Relaxed structures: ScTe

A uniaxial stress strained ScTe along [11-20]. Positive strain is tensile. The atoms and the rest of the lattice relaxed, so that the only stress is the imposed one.

ScTe (P63/mmc), relaxed in r2SCAN+SOC (our DFT code):
{"group": "P6_3/mmc", "cell": {"a": 4.137, "c": 6.923}, "sites": [["Sc", "2a", 0, 0, 0], ["Te", "2c", "1/3", "2/3", 0.25]]}

ScTe (P63/mmc), -1.5% uniaxial strain along [11-20], relaxed in r2SCAN (our DFT code):
{"group": "Cmcm", "cell": {"a": 4.074, "b": 7.171, "c": 6.974}, "sites": [["Sc", "4a", 0, 0, 0], ["Te", "4c", 0, 0.3317, 0.25]]}

ScTe (P63/mmc), -1.5% uniaxial strain along [11-20], relaxed in PBEsol (our DFT code):
{"group": "Cmcm", "cell": {"a": 3.981, "b": 7.011, "c": 6.99}, "sites": [["Sc", "4a", 0, 0, 0], ["Te", "4c", 0, 0.3314, 0.25]]}

ScTe (P63/mmc), -1.5% uniaxial strain along [11-20], relaxed in r2SCAN+SOC (our DFT code):
{"group": "Cmcm", "cell": {"a": 4.076, "b": 7.17, "c": 6.973}, "sites": [["Sc", "4a", 0, 0, 0], ["Te", "4c", 0, 0.3318, 0.25]]}

ScTe (P63/mmc), -1.5% uniaxial strain along [11-20], relaxed in TM (VASP):
{"group": "Cmcm", "cell": {"a": 3.993, "b": 7.014, "c": 7.066}, "sites": [["Sc", "4a", 0, 0, 0], ["Te", "4c", 0, 0.3316, 0.25]]}

ScTe (P63/mmc), -1.5% uniaxial strain along [11-20], relaxed in HSE06 (our DFT code):
{"group": "Cmcm", "cell": {"a": 4.081, "b": 7.188, "c": 6.867}, "sites": [["Sc", "4a", 0, 0, 0], ["Te", "4c", 0, 0.3316, 0.25]]}

ScTe (P63/mmc), -1.5% uniaxial strain along [11-20], relaxed in LDA (CP2K):
{"group": "Cmcm", "cell": {"a": 3.959, "b": 6.973, "c": 6.907}, "sites": [["Sc", "4a", 0, 0, 0], ["Te", "4c", 0, 0.3314, 0.25]]}

ScTe (P63/mmc), +1.5% uniaxial strain along [11-20], relaxed in r2SCAN (our DFT code):
{"group": "Cmcm", "cell": {"a": 4.198, "b": 7.164, "c": 6.867}, "sites": [["Sc", "4a", 0, 0, 0], ["Te", "4c", 0, 0.3348, 0.75]]}

ScTe (P63/mmc), +1.5% uniaxial strain along [11-20], relaxed in PBEsol (our DFT code):
{"group": "Cmcm", "cell": {"a": 4.102, "b": 6.986, "c": 6.895}, "sites": [["Sc", "4a", 0, 0, 0], ["Te", "4c", 0, 0.3353, 0.75]]}

ScTe (P63/mmc), +1.5% uniaxial strain along [11-20], relaxed in r2SCAN+SOC (our DFT code):
{"group": "Cmcm", "cell": {"a": 4.2, "b": 7.164, "c": 6.865}, "sites": [["Sc", "4a", 0, 0, 0], ["Te", "4c", 0, 0.3349, 0.75]]}

ScTe (P63/mmc), +1.5% uniaxial strain along [11-20], relaxed in TM (VASP):
{"group": "Cmcm", "cell": {"a": 4.115, "b": 7.007, "c": 6.947}, "sites": [["Sc", "4a", 0, 0, 0], ["Te", "4c", 0, 0.3354, 0.75]]}

ScTe (P63/mmc), +1.5% uniaxial strain along [11-20], relaxed in HSE06 (our DFT code):
{"group": "Cmcm", "cell": {"a": 4.205, "b": 7.16, "c": 6.781}, "sites": [["Sc", "4a", 0, 0, 0], ["Te", "4c", 0, 0.335, 0.75]]}

ScTe (P63/mmc), +1.5% uniaxial strain along [11-20], relaxed in LDA (CP2K):
{"group": "Cmcm", "cell": {"a": 4.079, "b": 6.949, "c": 6.812}, "sites": [["Sc", "4a", 0, 0, 0], ["Te", "4c", 0, 0.3352, 0.75]]}

ScTe (P63/mmc), +3% uniaxial strain along [11-20], relaxed in r2SCAN (our DFT code) (doubtful):
{"group": "Cmcm", "cell": {"a": 4.26, "b": 7.172, "c": 6.802}, "sites": [["Sc", "4a", 0, 0, 0], ["Te", "4c", 0, 0.3362, 0.75]]}

ScTe (P63/mmc), +3% uniaxial strain along [11-20], relaxed in PBEsol (our DFT code):
{"group": "Cmcm", "cell": {"a": 4.162, "b": 6.975, "c": 6.847}, "sites": [["Sc", "4a", 0, 0, 0], ["Te", "4c", 0, 0.3372, 0.75]]}

ScTe (P63/mmc), +3% uniaxial strain along [11-20], relaxed in r2SCAN+SOC (our DFT code):
{"group": "Cmcm", "cell": {"a": 4.262, "b": 7.173, "c": 6.799}, "sites": [["Sc", "4a", 0, 0, 0], ["Te", "4c", 0, 0.3362, 0.75]]}

ScTe (P63/mmc), +3% uniaxial strain along [11-20], relaxed in TM (VASP):
{"group": "Cmcm", "cell": {"a": 4.175, "b": 6.988, "c": 6.905}, "sites": [["Sc", "4a", 0, 0, 0], ["Te", "4c", 0, 0.3375, 0.75]]}

ScTe (P63/mmc), +3% uniaxial strain along [11-20], relaxed in HSE06 (our DFT code):
{"group": "Cmcm", "cell": {"a": 4.267, "b": 7.145, "c": 6.74}, "sites": [["Sc", "4a", 0, 0, 0], ["Te", "4c", 0, 0.3367, 0.75]]}

ScTe (P63/mmc), +3% uniaxial strain along [11-20], relaxed in LDA (CP2K):
{"group": "Cmcm", "cell": {"a": 4.139, "b": 6.941, "c": 6.761}, "sites": [["Sc", "4a", 0, 0, 0], ["Te", "4c", 0, 0.3371, 0.75]]}

ScTe (P63/mmc), +3% uniaxial strain along [11-20], other dimensions held, relaxed in r2SCAN (our DFT code):
{"group": "Cmcm", "cell": {"a": 4.26, "b": 7.164, "c": 6.924}, "sites": [["Sc", "4a", 0, 0, 0], ["Te", "4c", 0, 0.3362, 0.75]]}

ScTe (P63/mmc), +3% uniaxial strain along [11-20], other dimensions held, relaxed in PBEsol (our DFT code):
{"group": "Cmcm", "cell": {"a": 4.162, "b": 7.0, "c": 6.942}, "sites": [["Sc", "4a", 0, 0, 0], ["Te", "4c", 0, 0.3366, 0.75]]}

ScTe (P63/mmc), +3% uniaxial strain along [11-20], other dimensions held, relaxed in r2SCAN+SOC (our DFT code):
{"group": "Cmcm", "cell": {"a": 4.262, "b": 7.167, "c": 6.919}, "sites": [["Sc", "4a", 0, 0, 0], ["Te", "4c", 0, 0.3362, 0.75]]}

ScTe (P63/mmc), +3% uniaxial strain along [11-20], other dimensions held, relaxed in TM (VASP):
{"group": "Cmcm", "cell": {"a": 4.175, "b": 7.021, "c": 6.991}, "sites": [["Sc", "4a", 0, 0, 0], ["Te", "4c", 0, 0.3367, 0.75]]}

ScTe (P63/mmc), +3% uniaxial strain along [11-20], other dimensions held, relaxed in HSE06 (our DFT code):
{"group": "Cmcm", "cell": {"a": 4.267, "b": 7.176, "c": 6.822}, "sites": [["Sc", "4a", 0, 0, 0], ["Te", "4c", 0, 0.3361, 0.75]]}

ScTe (P63/mmc), +3% uniaxial strain along [11-20], other dimensions held, relaxed in LDA (CP2K):
{"group": "Cmcm", "cell": {"a": 4.139, "b": 6.961, "c": 6.859}, "sites": [["Sc", "4a", 0, 0, 0], ["Te", "4c", 0, 0.3366, 0.75]]}
